Relaxed structures: Ba2Zn2PSbO

In Ba2Zn2PSbO, a fraction x of the Sb atoms was replaced by Bi. Every composition used one cell of 14 atoms with 2 of these sites, and the atoms and the lattice relaxed.

Ba2Zn2PSbO (P1), relaxed in r2SCAN (VASP):
14
Lattice="6.2213 -2.0955 -0.0167 2.12 2.0969 6.4032 -0.0014 -8.386 -0.0001" pbc="T T T"
Ba 6.219 -6.288 0.104
Ba 6.22 -2.095 0.104
P 2.904 -6.289 0.186
P 2.905 -2.096 0.186
Zn 3.627 -8.385 1.195
Zn 3.627 -4.192 1.195
O 5.615 -8.386 1.766
O 5.616 -4.193 1.766
Zn 1.446 -6.288 2.228
Zn 1.446 -2.095 2.228
Sb 2.139 -4.192 3.648
Sb 2.14 0.001 3.648
Ba 4.984 -6.29 3.689
Ba 4.985 -2.097 3.689

Ba2Zn2PSbO (started in P1), relaxed in PBEsol (VASP) (doubtful: it relaxed to a cell whose proportions differ from the given one's by over 8%):
{"group": "Cm", "cell": {"a": 12.306, "b": 4.147, "c": 7.503, "beta": 122.8}, "sites": [["Ba", "2a", 0.4084, 0.5, 0.4221], ["Ba", "2a", 0.4934, 0.5, 0.9793], ["O", "2a", 0.4567, 0, 0.7203], ["P", "2a", 0.2598, 0, 0.977], ["Sb", "2a", 0.1374, 0.5, 0.4253], ["Zn", "2a", 0.1481, 0.5, 0.8121], ["Zn", "2a", 0.2679, 0, 0.6527]]}

Ba4Zn4P2BiSbO2 (P1), relaxed in PBEsol (VASP) (doubtful: it relaxed to a cell whose proportions differ from the given one's by over 8%):
14
Lattice="6.1744 -2.0811 -0.0147 2.1057 2.0821 6.3322 -0.0013 -8.3285 0.0004" pbc="T T T"
Ba 6.156 -6.258 0.127
P 2.868 -6.243 0.138
P 2.876 -2.084 0.149
Ba 6.17 -2.067 0.144
Zn 3.584 -8.324 1.167
Zn 3.586 -4.167 1.175
O 5.568 -8.315 1.744
O 5.569 -4.175 1.756
Zn 1.449 -6.223 2.179
Zn 1.451 -2.104 2.179
Ba 4.971 -6.232 3.649
Sb 2.143 -4.17 3.633
Ba 4.943 -2.1 3.641
Bi 2.142 0.006 3.683

Ba2Zn2PBiO (P1), relaxed in r2SCAN (VASP):
14
Lattice="6.2572 -2.1142 -0.0234 2.1252 2.1148 6.4663 0.0002 -8.4563 -0.001" pbc="T T T"
Ba 6.25 -6.342 0.13
Ba 6.25 -2.114 0.131
P 2.921 -6.343 0.202
P 2.921 -2.114 0.202
Zn 3.663 -8.457 1.176
Zn 3.663 -4.229 1.176
O 5.643 -8.456 1.757
O 5.643 -4.228 1.757
Zn 1.441 -6.341 2.218
Zn 1.441 -2.113 2.218
Ba 5.011 -6.343 3.704
Bi 2.155 -4.227 3.728
Ba 5.011 -2.115 3.705
Bi 2.155 0.001 3.728

Ba2Zn2PBiO (P1), relaxed in PBEsol (VASP) (doubtful: it relaxed to a cell whose proportions differ from the given one's by over 8%):
14
Lattice="6.1969 -2.0896 -0.0182 2.1101 2.091 6.3609 -0.0012 -8.3619 -0.0003" pbc="T T T"
P 2.882 -6.27 0.147
P 2.883 -2.089 0.147
Ba 6.178 -6.27 0.151
Ba 6.178 -2.089 0.151
Zn 3.602 -8.361 1.162
Zn 3.603 -4.18 1.162
O 5.585 -8.36 1.745
O 5.586 -4.179 1.746
Zn 1.45 -6.271 2.17
Zn 1.451 -2.09 2.17
Ba 4.976 -6.273 3.654
Bi 2.153 -4.181 3.696
Ba 4.976 -2.092 3.654
Bi 2.154 0 3.696
